Relaxed structures: SnSi4C5

One point defect at a time was put into SnSi4C5: Si vacancy (site 1 of 4); Si vacancy (site 3 of 4); Si vacancy (site 4 of 4). The perfect cell has 30 atoms. Its lattice was held, and the atoms relaxed.

A neutral Si vacancy (site 1 of 4) in SnSi4C5 (Cm), 30-atom cell, spin-polarized, relaxed in PBEsol:
29
Lattice="-5.2608 -4.7503 0.0008 -5.2608 4.7503 0.0008 3.827 0 -6.7759" pbc="T T T"
Sn 0.479 1.583 -6.462
Sn 0.453 -1.609 -6.415
Sn -4.808 0.026 -6.415
C -4.228 -1.583 -5.199
C 1.033 -0.001 -5.2
C -4.151 1.583 -5.193
Si -2.37 -1.572 -5.06
Si -7.63 -0.012 -5.06
Si -2.339 1.583 -5.03
C -2.083 -3.167 -4.153
C -1.832 -0.007 -4.1
C -1.832 3.173 -4.1
Si -5.244 -1.587 -3.658
Si 0.016 0.003 -3.659
C -4.776 -3.167 -2.649
C -4.688 -0.19 -2.564
C -4.688 3.357 -2.564
Si -2.858 -3.167 -2.465
Si -2.837 0.003 -2.484
Si -2.837 3.164 -2.484
C -2.335 -1.592 -1.553
C -7.596 0.008 -1.553
C -2.343 1.583 -1.575
Si -5.8 -3.167 -1.058
Si -5.788 0.01 -1.065
Si -5.788 3.157 -1.065
C -5.484 -1.587 -0.037
C -0.223 0.004 -0.037
C -5.465 1.583 -0.041

A neutral Si vacancy (site 3 of 4) in SnSi4C5 (Cm), 30-atom cell, spin-polarized, relaxed in PBEsol:
29
Lattice="-5.2608 -4.7503 0.0008 -5.2608 4.7503 0.0008 3.827 0 -6.7759" pbc="T T T"
C -1.624 -4.535 -6.703
C -1.624 1.368 -6.703
Sn -4.818 -0.013 -6.468
Sn 0.443 1.596 -6.469
Sn 0.511 -1.583 -6.425
C -4.207 -1.583 -5.194
C 1.047 0.01 -5.165
C -4.214 1.574 -5.164
Si -2.353 -1.583 -5.045
Si -7.627 0.014 -5.024
Si -2.366 1.569 -5.025
C -1.851 -3.154 -4.069
C -1.851 -0.013 -4.069
C -1.814 3.167 -4.114
Si -5.228 -1.583 -3.646
Si -0.006 0.01 -3.622
Si -5.267 1.574 -3.621
C -4.659 3.167 -2.87
C -4.772 -3.162 -2.663
C -4.772 -0.005 -2.663
Si -2.847 -3.176 -2.459
Si -2.847 0.009 -2.459
Si -2.832 3.167 -2.497
C -2.506 -1.583 -1.58
C -7.61 -0.014 -1.569
C -2.349 1.598 -1.57
Si -5.802 -3.156 -1.075
Si -5.802 -0.011 -1.075
C -5.456 -1.583 -0.02

A neutral Si vacancy (site 4 of 4) in SnSi4C5 (Cm), 30-atom cell, spin-polarized, relaxed in PBEsol:
29
Lattice="-5.2608 -4.7503 0.0008 -5.2608 4.7503 0.0008 3.827 0 -6.7759" pbc="T T T"
Sn 0.499 -1.592 -6.42
Sn -4.761 0.008 -6.419
Sn 0.407 1.583 -6.428
C -4.216 -1.6 -5.188
C 1.045 0.017 -5.188
C -4.269 1.583 -5.161
Si -2.369 -1.595 -5.073
Si -7.63 0.011 -5.073
C -1.849 -3.167 -4.087
C -1.807 -0.195 -3.983
C -1.807 3.362 -3.983
Si -5.234 -1.593 -3.644
Si 0.026 0.01 -3.644
Si -5.233 1.583 -3.614
C -4.77 -3.167 -2.662
C -4.76 -0.007 -2.665
C -4.76 3.174 -2.665
Si -2.861 -3.167 -2.462
Si -2.87 0.017 -2.468
Si -2.87 3.15 -2.468
C -2.358 -1.58 -1.555
C -7.619 -0.004 -1.554
C -2.346 1.583 -1.55
Si -5.793 -3.167 -1.056
Si -5.807 -0.019 -1.076
Si -5.807 3.186 -1.076
C -5.431 1.583 -0.235
C -5.469 -1.585 -0.044
C -0.208 0.002 -0.045
